NbWMo2Te8 (Pmm2)

NbWMo2Te8 was modelled from NbWRe2Te8 (Pmm2; itself made from WTe2 by substitution) by replacing Re by Mo.

How was it computed?
r2SCAN+rVV10: meta-GGA DFT (VASP), gave the structure
rev-vdW-DF2: plane-wave DFT (VASP), relaxed for itself
MS0: meta-GGA DFT (VASP), at the r2SCAN+rVV10 geometry

Computing times, on virtual CPUs of a shared AMD EPYC server
Method | k-points | One run
r2SCAN+rVV10 (VASP) | 9×2×5 | 5 min on 16 CPUs
rev-vdW-DF2 (VASP) | 9×2×5 | 3.7 min on 16 CPUs
MS0 (VASP) | 9×2×5 | 7.5 min on 6 CPUs
One run is the wall time to compute the 12-atom cell from scratch, at fixed geometry with those k-points, plus any analysis of its bands, orbitals and charges, which differs between methods.

MS0 is the first meta-GGA “made simple”. The density of states is a broadened average over interpolated bands, and can be 20% or more from the value at the Fermi level itself.

Where are the atoms?
The crystal is orthorhombic (Pmm2). Its primitive cell in JSON:
{"lattice_angstrom": [[3.5857, 0.0, 0.0], [0.0, 14.0806, 0.0], [0.0, 0.0, 6.2036]], "species": ["Nb", "Te", "Te", "Te", "Te", "Te", "Te", "Te", "Te", "W", "Mo", "Mo"], "fractional": [[0.0, 0.0, 0.1833], [0.5, 0.6267, 0.6672], [0.0, 0.8755, 0.8303], [0.0, 0.1245, 0.8303], [0.5, 0.3733, 0.6672], [0.0, 0.6264, 0.1669], [0.5, 0.8657, 0.3356], [0.5, 0.1343, 0.3356], [0.0, 0.3736, 0.1669], [0.5, 0.0, 0.6494], [0.0, 0.5, 0.8333], [0.5, 0.5, 0.3339]]}

What does the calculation predict?
Property | r2SCAN+rVV10 | rev-vdW-DF2 | MS0
Formation energy (eV/atom) | −0.299 | −0.247 | n/a
Volume per atom (Å³) | 26.10 | 25.56 | n/a
Density of states within 0.4 eV of E_F (states/eV per atom) | 0.31 | 0.37 | 0.36

It has no band gap in r2SCAN+rVV10, and the states at the Fermi level are mainly Nb d, Te p and W d.